Relaxed structures: Pd

In pure Pd, a fraction x of the Pd atoms was replaced by Ru. Every composition used one cell of 4 atoms, and the atoms and the lattice relaxed.

RuPd (P4/mmm), relaxed in PBEsol (Quantum ESPRESSO):
{"group": "P4/mmm", "cell": {"a": 2.677, "c": 3.888}, "sites": [["Pd", "1d", 0.5, 0.5, 0.5], ["Ru", "1a", 0, 0, 0]]}

RuPd (P4/mmm), relaxed in LAK (VASP):
{"group": "P4/mmm", "cell": {"a": 2.737, "c": 4.027}, "sites": [["Pd", "1d", 0.5, 0.5, 0.5], ["Ru", "1a", 0, 0, 0]]}

Ru (Fm-3m), relaxed in LAK (VASP):
{"group": "Fm-3m", "cell": {"a": 3.838}, "sites": [["Ru", "4a", 0, 0, 0]]}
